Trigonal RhAl3 from first principles

RhAl3 was modelled from CoAl3 (R-3m; itself made from Al by substitution) by replacing Co by Ni, then replacing Ni by Rh.

Structure relaxed by r2SCAN in the program VASP. Relaxed separately: PBEsol (VASP) and the machine-learned potential PET-OMat-S.

Computing times, on virtual CPUs of a shared Intel Xeon server
Method | k-points | One run
r2SCAN (VASP) | 15×15×15 | 3.5 min on 2 CPUs
PBEsol (VASP) | 15×15×15 | 1.8 min on 1 CPU
LAK (VASP) | 15×15×15 | 4.9 min on 2 CPUs
PET-OMat-S | n/a | under 1 s on 1 CPU
One run is the wall time to compute the 4-atom cell from scratch, at fixed geometry with those k-points, plus any analysis of its bands, orbitals and charges, which differs between methods.

The Fermi velocity is from interpolated bands, which at times puts it 10 to 20% too low. The density of states is a broadened average over interpolated bands, and can be 20% or more from the value at the Fermi level itself.

data_RhAl3
_symmetry_space_group_name_H-M 'R-3m'
_symmetry_Int_Tables_number 166
_cell_length_a 2.883
_cell_length_b 2.883
_cell_length_c 25.051
_cell_angle_alpha 90
_cell_angle_beta 90
_cell_angle_gamma 120
loop_
_atom_site_label
_atom_site_fract_x
_atom_site_fract_y
_atom_site_fract_z
Al1 0 0 0.257
Al2 0 0 0.5
Rh1 0 0 0

Property | r2SCAN | PBEsol | PET-OMat-S
Formation energy (eV/atom) | −0.433 | −0.408 | −0.410
Volume per atom (Å³) | 15.03 | 15.09 | 15.44
Bulk modulus (GPa) | n/a | n/a | 104
Density of states at E_F (states/eV per atom) | 0.43 | 0.45 | n/a
Highest phonon at Γ (cm⁻¹) | n/a | 363 | 363
Mean Fermi velocity (10⁵ m/s) | 6.3 | 6.0 | n/a

It has no band gap in r2SCAN.

At 0 K, PBEsol finds no imaginary vibration at the zone centre.